Relaxed structures: TiTaC2

Shear strain was applied to TiTaC2 between [001] and [100]. The strain is the decrease of the right angle between them, in hundredths of a radian. Indices refer to the conventional cell of the ordered crystal (Pmmn). On the cubic axes of the simpler crystal in which Ti and Ta aren't told apart, [001] is of the type <110> and [100] is of the type <110>. Only the atoms relaxed in the strained cells.

TiTaC2 (Pmmn), relaxed in rev-vdW-DF2 (VASP):
{"group": "Pmmn", "origin": 2, "cell": {"a": 3.111, "b": 4.405, "c": 6.208}, "sites": [["C", "2b", 0.25, 0.75, 0.1286], ["C", "2b", 0.25, 0.75, 0.6218], ["Ta", "2a", 0.25, 0.25, 0.1291], ["Ti", "2a", 0.25, 0.25, 0.6219]]}

TiTaC2 (Pmmn), relaxed in r2SCAN+rVV10 (our DFT code):
{"group": "Pmmn", "origin": 2, "cell": {"a": 3.107, "b": 4.399, "c": 6.201}, "sites": [["C", "2b", 0.25, 0.75, 0.1279], ["C", "2b", 0.25, 0.75, 0.6226], ["Ta", "2a", 0.25, 0.25, 0.1291], ["Ti", "2a", 0.25, 0.25, 0.6218]]}

TiTaC2 (Pmmn), +1.5% shear strain between [001] and [100], relaxed in r2SCAN (our DFT code):
{"group": "P2_1/m", "cell": {"a": 3.113, "b": 4.406, "c": 6.212, "beta": 90.86}, "sites": [["C", "2e", 0.2485, 0.75, 0.6228], ["C", "2e", 0.2512, 0.75, 0.1278], ["Ta", "2e", 0.2504, 0.25, 0.1291], ["Ti", "2e", 0.2497, 0.25, 0.6217]]}

TiTaC2 (Pmmn), +1.5% shear strain between [001] and [100], relaxed in PBEsol (our DFT code):
{"group": "P2_1/m", "cell": {"a": 3.094, "b": 4.379, "c": 6.171, "beta": 90.86}, "sites": [["C", "2e", 0.2485, 0.75, 0.6217], ["C", "2e", 0.2512, 0.75, 0.1286], ["Ta", "2e", 0.2503, 0.25, 0.1289], ["Ti", "2e", 0.2497, 0.25, 0.622]]}

TiTaC2 (Pmmn), +1.5% shear strain between [001] and [100], relaxed in r2SCAN+rVV10 (our DFT code):
{"group": "P2_1/m", "cell": {"a": 3.107, "b": 4.399, "c": 6.202, "beta": 90.86}, "sites": [["C", "2e", 0.2485, 0.75, 0.6226], ["C", "2e", 0.2512, 0.75, 0.128], ["Ta", "2e", 0.2504, 0.25, 0.129], ["Ti", "2e", 0.2497, 0.25, 0.6218]]}

TiTaC2 (Pmmn), +1.5% shear strain between [001] and [100], relaxed in rev-vdW-DF2 (CP2K):
{"group": "P2_1/m", "cell": {"a": 3.104, "b": 4.393, "c": 6.193, "beta": 90.86}, "sites": [["C", "2e", 0.2486, 0.75, 0.6227], ["C", "2e", 0.2513, 0.75, 0.1274], ["Ta", "2e", 0.2499, 0.25, 0.1294], ["Ti", "2e", 0.2501, 0.25, 0.6218]]}

TiTaC2 (Pmmn), +3% shear strain between [001] and [100], relaxed in r2SCAN (our DFT code):
{"group": "P2_1/m", "cell": {"a": 3.113, "b": 4.406, "c": 6.213, "beta": 91.72}, "sites": [["C", "2e", 0.2469, 0.75, 0.6228], ["C", "2e", 0.2524, 0.75, 0.1278], ["Ta", "2e", 0.251, 0.25, 0.129], ["Ti", "2e", 0.249, 0.25, 0.6219]]}

TiTaC2 (Pmmn), +3% shear strain between [001] and [100], relaxed in PBEsol (our DFT code):
{"group": "P2_1/m", "cell": {"a": 3.094, "b": 4.379, "c": 6.171, "beta": 91.72}, "sites": [["C", "2e", 0.247, 0.75, 0.6217], ["C", "2e", 0.2523, 0.75, 0.1287], ["Ta", "2e", 0.2509, 0.25, 0.1288], ["Ti", "2e", 0.2492, 0.25, 0.6221]]}

TiTaC2 (Pmmn), +3% shear strain between [001] and [100], relaxed in r2SCAN+rVV10 (our DFT code):
{"group": "P2_1/m", "cell": {"a": 3.108, "b": 4.399, "c": 6.202, "beta": 91.72}, "sites": [["C", "2e", 0.2469, 0.75, 0.6226], ["C", "2e", 0.2524, 0.75, 0.128], ["Ta", "2e", 0.2511, 0.25, 0.1289], ["Ti", "2e", 0.2491, 0.25, 0.6219]]}

TiTaC2 (Pmmn), +3% shear strain between [001] and [100], relaxed in rev-vdW-DF2 (CP2K):
{"group": "P2_1/m", "cell": {"a": 3.105, "b": 4.393, "c": 6.194, "beta": 91.72}, "sites": [["C", "2e", 0.2471, 0.75, 0.6228], ["C", "2e", 0.2524, 0.75, 0.1274], ["Ta", "2e", 0.2503, 0.25, 0.1293], ["Ti", "2e", 0.2499, 0.25, 0.6219]]}

TiTaC2 (Pmmn), +4.5% shear strain between [001] and [100], relaxed in r2SCAN (our DFT code):
{"group": "P2_1/m", "cell": {"a": 3.113, "b": 4.406, "c": 6.214, "beta": 92.58}, "sites": [["C", "2e", 0.2453, 0.75, 0.6228], ["C", "2e", 0.2536, 0.75, 0.1279], ["Ta", "2e", 0.2519, 0.25, 0.1289], ["Ti", "2e", 0.2482, 0.25, 0.622]]}

TiTaC2 (Pmmn), +4.5% shear strain between [001] and [100], relaxed in PBEsol (our DFT code):
{"group": "P2_1/m", "cell": {"a": 3.094, "b": 4.379, "c": 6.172, "beta": 92.58}, "sites": [["C", "2e", 0.2455, 0.75, 0.6218], ["C", "2e", 0.2535, 0.75, 0.1287], ["Ta", "2e", 0.2517, 0.25, 0.1287], ["Ti", "2e", 0.2486, 0.25, 0.6223]]}

TiTaC2 (Pmmn), +4.5% shear strain between [001] and [100], relaxed in rev-vdW-DF2 (VASP):
{"group": "P2_1/m", "cell": {"a": 3.112, "b": 4.405, "c": 6.209, "beta": 92.58}, "sites": [["C", "2e", 0.2455, 0.75, 0.6218], ["C", "2e", 0.2534, 0.75, 0.1287], ["Ta", "2e", 0.2516, 0.25, 0.1288], ["Ti", "2e", 0.2486, 0.25, 0.6222]]}

TiTaC2 (Pmmn), +4.5% shear strain between [001] and [100], relaxed in r2SCAN+rVV10 (our DFT code):
{"group": "P2_1/m", "cell": {"a": 3.108, "b": 4.399, "c": 6.203, "beta": 92.58}, "sites": [["C", "2e", 0.2454, 0.75, 0.6226], ["C", "2e", 0.2535, 0.75, 0.1281], ["Ta", "2e", 0.2519, 0.25, 0.1288], ["Ti", "2e", 0.2483, 0.25, 0.6221]]}
